Relaxed structures: Au3In

In Au3In, every In atom was replaced by Mg, Cu, Cd or Bi. Each began in the structure of Au3In, and the atoms and the lattice relaxed within its symmetry.

Au3In (I4/mmm), relaxed in BEEF-vdW (VASP):
{"group": "I4/mmm", "cell": {"a": 4.247, "c": 8.72}, "sites": [["Au", "2a", 0, 0, 0], ["Au", "4d", 0, 0.5, 0.25], ["In", "2b", 0, 0, 0.5]]}

Au3Mg (I4/mmm), relaxed in BEEF-vdW (VASP):
{"group": "I4/mmm", "cell": {"a": 4.187, "c": 8.383}, "sites": [["Au", "2a", 0, 0, 0], ["Au", "4d", 0, 0.5, 0.25], ["Mg", "2b", 0, 0, 0.5]]}

Au3Cu (I4/mmm), relaxed in BEEF-vdW (VASP):
{"group": "I4/mmm", "cell": {"a": 4.086, "c": 8.239}, "sites": [["Au", "2a", 0, 0, 0], ["Au", "4d", 0, 0.5, 0.25], ["Cu", "2b", 0, 0, 0.5]]}

Au3Cd (I4/mmm), relaxed in r2SCAN (VASP):
{"group": "I4/mmm", "cell": {"a": 4.163, "c": 8.36}, "sites": [["Au", "2a", 0, 0, 0], ["Au", "4d", 0, 0.5, 0.25], ["Cd", "2b", 0, 0, 0.5]]}

Au3Cd (I4/mmm), relaxed in PBEsol (VASP):
{"group": "I4/mmm", "cell": {"a": 4.121, "c": 8.262}, "sites": [["Au", "2a", 0, 0, 0], ["Au", "4d", 0, 0.5, 0.25], ["Cd", "2b", 0, 0, 0.5]]}

Au3Cd (I4/mmm), relaxed in BEEF-vdW (VASP):
{"group": "I4/mmm", "cell": {"a": 4.25, "c": 8.528}, "sites": [["Au", "2a", 0, 0, 0], ["Au", "4d", 0, 0.5, 0.25], ["Cd", "2b", 0, 0, 0.5]]}

Au3Bi (I4/mmm), unstable to distortion according to a learned potential, relaxed in r2SCAN (VASP):
{"group": "I4/mmm", "cell": {"a": 4.331, "c": 8.723}, "sites": [["Au", "2a", 0, 0, 0], ["Au", "4d", 0, 0.5, 0.25], ["Bi", "2b", 0, 0, 0.5]]}

Au3Bi (I4/mmm), unstable to distortion according to a learned potential, relaxed in PBEsol (VASP):
{"group": "I4/mmm", "cell": {"a": 4.279, "c": 8.626}, "sites": [["Au", "2a", 0, 0, 0], ["Au", "4d", 0, 0.5, 0.25], ["Bi", "2b", 0, 0, 0.5]]}

Au3Bi (I4/mmm), unstable to distortion according to a learned potential, relaxed in BEEF-vdW (VASP):
{"group": "I4/mmm", "cell": {"a": 4.416, "c": 8.907}, "sites": [["Au", "2a", 0, 0, 0], ["Au", "4d", 0, 0.5, 0.25], ["Bi", "2b", 0, 0, 0.5]]}

Au3Cd (I4/mmm), held on the lattice of Au3In, relaxed in r2SCAN (VASP):
{"group": "I4/mmm", "cell": {"a": 4.177, "c": 8.438}, "sites": [["Au", "2a", 0, 0, 0], ["Au", "4d", 0, 0.5, 0.25], ["Cd", "2b", 0, 0, 0.5]]}

Au3Cd (I4/mmm), held on the lattice of Au3In, relaxed in PBEsol (VASP):
{"group": "I4/mmm", "cell": {"a": 4.131, "c": 8.378}, "sites": [["Au", "2a", 0, 0, 0], ["Au", "4d", 0, 0.5, 0.25], ["Cd", "2b", 0, 0, 0.5]]}

Au3Cd (I4/mmm), held on the lattice of Au3In, relaxed in BEEF-vdW (VASP):
{"group": "I4/mmm", "cell": {"a": 4.247, "c": 8.721}, "sites": [["Au", "2a", 0, 0, 0], ["Au", "4d", 0, 0.5, 0.25], ["Cd", "2b", 0, 0, 0.5]]}
